Relaxed structures: Mn2CoAl

Superlattices of Mn2CoAl and Mn2CoIn were built with (111) interfaces. Each has n planes of Al and then n of In, and n was varied. Each stands free: its atoms and lattice relaxed, so the two kinds of layer share one in-plane lattice. The two pure crystals are given unstrained, in the same structure.

Mn2CoAl (F-43m), spin-polarized, relaxed in MS2 (GPAW):
{"group": "F-43m", "cell": {"a": 5.891}, "sites": [["Al", "4d", 0.25, 0.25, 0.75], ["Co", "4b", 0, 0, 0.5], ["Mn", "4a", 0, 0, 0], ["Mn", "4c", 0.25, 0.25, 0.25]]}

Mn2CoIn (F-43m), spin-polarized, not the ground state, relaxed in r2SCAN (VASP):
{"group": "F-43m", "cell": {"a": 6.171}, "sites": [["Co", "4b", 0, 0, 0.5], ["In", "4d", 0.25, 0.25, 0.75], ["Mn", "4a", 0, 0, 0], ["Mn", "4c", 0.25, 0.25, 0.25]]}

Mn2CoIn (F-43m), spin-polarized, not the ground state, relaxed in PBEsol (VASP):
{"group": "F-43m", "cell": {"a": 6.06}, "sites": [["Co", "4b", 0, 0, 0.5], ["In", "4d", 0.25, 0.25, 0.75], ["Mn", "4a", 0, 0, 0], ["Mn", "4c", 0.25, 0.25, 0.25]]}

Mn2CoIn (F-43m), spin-polarized, not the ground state, relaxed in MS2 (GPAW):
{"group": "F-43m", "cell": {"a": 6.109}, "sites": [["Co", "4b", 0, 0, 0.5], ["In", "4d", 0.25, 0.25, 0.75], ["Mn", "4a", 0, 0, 0], ["Mn", "4c", 0.25, 0.25, 0.25]]}
